Relaxed structures: SrNiCuZn

In SrNiCuZn, one Zn atom in 8 was replaced by Li, Al or Cd. All runs used one cell of 32 atoms, in which the atoms and the lattice relaxed.

Li substituting for Zn in SrNiCuZn (R3m), 1 in 8, relaxed in r2SCAN:
{"group": "R3m", "cell": {"a": 8.38, "c": 31.416}, "sites": [["Cu", "3a", 0, 0, 0.0938], ["Cu", "3a", 0, 0, 0.5949], ["Cu", "9b", 0.0001, 0.5001, 0.5935], ["Cu", "9b", 0.0001, 0.5001, 0.0939], ["Li", "3a", 0, 0, 0.2488], ["Ni", "3a", 0, 0, 0.4071], ["Ni", "3a", 0, 0, 0.9059], ["Ni", "9b", 0, 0.5, 0.4069], ["Ni", "9b", 0.1685, 0.337, 0.2407], ["Sr", "3a", 0, 0, 0.0002], ["Sr", "3a", 0, 0, 0.5005], ["Sr", "9b", 0.0012, 0.5006, 0.4999], ["Sr", "9b", 0.167, 0.3341, 0.3339], ["Zn", "3a", 0, 0, 0.7475], ["Zn", "9b", 0, 0.5, 0.7474], ["Zn", "9b", 0.1669, 0.3339, 0.5806]]}

Li substituting for Zn in SrNiCuZn (R3m), 1 in 8, relaxed in PBEsol:
{"group": "R3m", "cell": {"a": 8.337, "c": 30.944}, "sites": [["Cu", "3a", 0, 0, 0.4058], ["Cu", "3a", 0, 0, 0.9046], ["Cu", "9b", 0.0003, 0.5001, 0.906], ["Cu", "9b", 0.1667, 0.3335, 0.7389], ["Li", "3a", 0, 0, 0.2513], ["Ni", "3a", 0, 0, 0.0934], ["Ni", "3a", 0, 0, 0.5946], ["Ni", "9b", 0.0031, 0.5015, 0.5932], ["Ni", "9b", 0.1667, 0.3334, 0.427], ["Sr", "3a", 0, 0, 0.5], ["Sr", "3a", 0, 0, 0.9995], ["Sr", "9b", 0.0005, 0.5003, 0.4995], ["Sr", "9b", 0.1672, 0.3343, 0.3334], ["Zn", "3a", 0, 0, 0.7524], ["Zn", "9b", 0.0005, 0.5003, 0.2525], ["Zn", "9b", 0.1667, 0.3334, 0.0858]]}

Al substituting for Zn in SrNiCuZn (R3m), 1 in 8, relaxed in r2SCAN:
{"group": "R3m", "cell": {"a": 8.379, "c": 31.455}, "sites": [["Al", "3a", 0, 0, 0.247], ["Cu", "3a", 0, 0, 0.0938], ["Cu", "3a", 0, 0, 0.5939], ["Cu", "9b", 0.0001, 0.5, 0.094], ["Cu", "9b", 0.0008, 0.5004, 0.5941], ["Ni", "3a", 0, 0, 0.4074], ["Ni", "3a", 0, 0, 0.9071], ["Ni", "9b", 0.002, 0.501, 0.9069], ["Ni", "9b", 0.1667, 0.3334, 0.7403], ["Sr", "3a", 0, 0, 0.0003], ["Sr", "3a", 0, 0, 0.5003], ["Sr", "9b", 0.0015, 0.5008, 0.5], ["Sr", "9b", 0.1672, 0.3343, 0.3338], ["Zn", "3a", 0, 0, 0.7474], ["Zn", "9b", 0, 0.5, 0.7474], ["Zn", "9b", 0.0002, 0.5001, 0.2476]]}

Al substituting for Zn in SrNiCuZn (R3m), 1 in 8, relaxed in PBEsol:
{"group": "R3m", "cell": {"a": 8.335, "c": 31.013}, "sites": [["Al", "3a", 0, 0, 0.247], ["Cu", "3a", 0, 0, 0.0944], ["Cu", "3a", 0, 0, 0.5945], ["Cu", "9b", 0.0001, 0.5, 0.0944], ["Cu", "9b", 0.0009, 0.5005, 0.5946], ["Ni", "3a", 0, 0, 0.4067], ["Ni", "3a", 0, 0, 0.9064], ["Ni", "9b", 0.0018, 0.5009, 0.9064], ["Ni", "9b", 0.1667, 0.3334, 0.7397], ["Sr", "3a", 0, 0, 0.0003], ["Sr", "3a", 0, 0, 0.5003], ["Sr", "9b", 0.0017, 0.5009, 0.5], ["Sr", "9b", 0.1672, 0.3343, 0.3338], ["Zn", "3a", 0, 0, 0.7475], ["Zn", "9b", 0.0001, 0.5, 0.7476], ["Zn", "9b", 0.0002, 0.5001, 0.2477]]}

Cd substituting for Zn in SrNiCuZn (R3m), 1 in 8, relaxed in r2SCAN:
{"group": "R3m", "cell": {"a": 8.435, "c": 31.395}, "sites": [["Cd", "3a", 0, 0, 0.2473], ["Cu", "3a", 0, 0, 0.0939], ["Cu", "3a", 0, 0, 0.5945], ["Cu", "9b", 0.0001, 0.5001, 0.0936], ["Cu", "9b", 0.0104, 0.5052, 0.5944], ["Ni", "3a", 0, 0, 0.4072], ["Ni", "3a", 0, 0, 0.9066], ["Ni", "9b", 0.1667, 0.3333, 0.7407], ["Ni", "9b", 0.1726, 0.3453, 0.24], ["Sr", "3a", 0, 0, 0.0008], ["Sr", "3a", 0, 0, 0.5002], ["Sr", "9b", 0.0026, 0.5013, 0.5], ["Sr", "9b", 0.1674, 0.3348, 0.3337], ["Zn", "3a", 0, 0, 0.7475], ["Zn", "9b", 0, 0.5, 0.7475], ["Zn", "9b", 0.1668, 0.3336, 0.5806]]}

Cd substituting for Zn in SrNiCuZn (R3m), 1 in 8, relaxed in PBEsol:
{"group": "R3m", "cell": {"a": 8.392, "c": 30.924}, "sites": [["Cd", "3a", 0, 0, 0.2475], ["Cu", "3a", 0, 0, 0.0945], ["Cu", "3a", 0, 0, 0.5949], ["Cu", "9b", 0.0001, 0.5001, 0.094], ["Cu", "9b", 0.0101, 0.505, 0.5949], ["Ni", "3a", 0, 0, 0.4066], ["Ni", "3a", 0, 0, 0.9061], ["Ni", "9b", 0.1667, 0.3334, 0.7401], ["Ni", "9b", 0.1724, 0.3448, 0.2395], ["Sr", "3a", 0, 0, 0.0007], ["Sr", "3a", 0, 0, 0.5001], ["Sr", "9b", 0.0026, 0.5013, 0.5], ["Sr", "9b", 0.1674, 0.3348, 0.3337], ["Zn", "3a", 0, 0, 0.7476], ["Zn", "9b", 0, 0.5, 0.7477], ["Zn", "9b", 0.1668, 0.3336, 0.5807]]}
